Relaxed structures: LiSr2RuO6

One point defect at a time was put into LiSr2RuO6: Li vacancy; Sr vacancy. The perfect cell has 40 atoms. Its lattice was held, and the atoms relaxed.

LiSr2RuO6 (Fm-3m), relaxed in r2SCAN (VASP):
{"group": "Fm-3m", "cell": {"a": 7.794}, "sites": [["Li", "4a", 0, 0, 0], ["O", "24e", 0, 0, 0.2592], ["Ru", "4b", 0, 0, 0.5], ["Sr", "8c", 0.25, 0.25, 0.25]]}

LiSr2RuO6 (Fm-3m), relaxed in PBEsol (VASP):
{"group": "Fm-3m", "cell": {"a": 7.75}, "sites": [["Li", "4a", 0, 0, 0], ["O", "24e", 0, 0, 0.2583], ["Ru", "4b", 0, 0, 0.5], ["Sr", "8c", 0.25, 0.25, 0.25]]}

A neutral Li vacancy in LiSr2RuO6 (Fm-3m), 40-atom cell, relaxed in r2SCAN (VASP):
{"group": "Pm-3m", "cell": {"a": 7.794}, "sites": [["Li", "3c", 0, 0.5, 0.5], ["O", "6e", 0, 0, 0.2638], ["O", "6f", 0.2597, 0.5, 0.5], ["O", "12h", 0, 0.2414, 0.5], ["Ru", "1b", 0.5, 0.5, 0.5], ["Ru", "3d", 0, 0, 0.5], ["Sr", "8g", 0.2477, 0.2477, 0.2477]]}

A neutral Li vacancy in LiSr2RuO6 (Fm-3m), 40-atom cell, relaxed in PBEsol (VASP):
{"group": "Pm-3m", "cell": {"a": 7.75}, "sites": [["Li", "3c", 0, 0.5, 0.5], ["O", "6e", 0, 0, 0.262], ["O", "6f", 0.2588, 0.5, 0.5], ["O", "12h", 0, 0.2421, 0.5], ["Ru", "1b", 0.5, 0.5, 0.5], ["Ru", "3d", 0, 0, 0.5], ["Sr", "8g", 0.2473, 0.2473, 0.2473]]}

A neutral Sr vacancy in LiSr2RuO6 (Fm-3m), 40-atom cell, relaxed in r2SCAN (VASP):
{"group": "P-43m", "cell": {"a": 7.794}, "sites": [["Li", "4e", 0.249, 0.249, 0.751], ["O", "12i", 0.0121, 0.2506, 0.2506], ["O", "12i", 0.2462, 0.2462, 0.4903], ["Ru", "4e", 0.2557, 0.2557, 0.2557], ["Sr", "1a", 0, 0, 0], ["Sr", "3c", 0, 0.5, 0.5], ["Sr", "3d", 0, 0, 0.5]]}

A neutral Sr vacancy in LiSr2RuO6 (Fm-3m), 40-atom cell, relaxed in PBEsol (VASP):
{"group": "P-43m", "cell": {"a": 7.75}, "sites": [["Li", "4e", 0.2492, 0.2492, 0.7508], ["O", "12i", 0.0107, 0.2503, 0.2503], ["O", "12i", 0.2459, 0.2459, 0.4909], ["Ru", "4e", 0.2549, 0.2549, 0.2549], ["Sr", "1a", 0, 0, 0], ["Sr", "3c", 0, 0.5, 0.5], ["Sr", "3d", 0, 0, 0.5]]}
